Computed properties of RuMoS5 (I4mm)

RuMoS5 was derived from TiMoO5 (I4mm; itself made from Ta2O5 by substitution) by replacing Ti by V, then replacing O by S, then replacing V by Ru.

How was it computed?
Structure relaxed by PBE in the program Quantum ESPRESSO. Relaxed separately: the machine-learned potential PET-OMat-S.

Computing times, on virtual CPUs of a shared server
Method | k-points | One run
PBE (Quantum ESPRESSO) | 8×8×8 | 3.8 min on 8 CPUs
LAK (VASP) | 8×8×8 | not given
PET-OMat-S | n/a | under 1 s on 1 CPU
One run is the wall time to compute the 7-atom cell from scratch, at fixed geometry with those k-points, plus any analysis of its bands, orbitals and charges, which differs between methods.

A machine-learned potential finds that this structure, once disturbed, distorts and gains at least 288 meV per atom. The density of states is a broadened average over interpolated bands, and can be 20% or more from the value at the Fermi level itself. The formation energy's elemental references include the S8 molecule.

Where are the atoms?
The crystal is tetragonal (I4mm). Its primitive cell in POSCAR format:
RuMoS5
1.0
-3.133 3.133 5.5576
3.133 -3.133 5.5576
3.133 3.133 -5.5576
S Ru Mo
5 1 1
Direct
0.0012 0.0012 0
0.5006 0.9983 0
0.9983 0.5006 0
0.9983 0.9983 0.4977
0.5006 0.5006 0.5023
0.8031 0.8031 0
0.1979 0.1979 0

What is known of its stability?
At 0 K, PET-OMat-S finds it unstable, with imaginary vibration at the zone centre (down to 138i cm⁻¹). In PBE it is unstable against its elements.

What does the calculation predict?
Property | Method and value
Formation energy (eV/atom) | PBE gives 0.132, PET-OMat-S gives 0.135
Volume per atom (Å³) | PBE gives 31.17, PET-OMat-S gives 30.93
Density of states at E_F (states/eV per atom) | PBE gives 1.01

It has no band gap in PBE, and the states at the Fermi level are mainly S p and Ru d.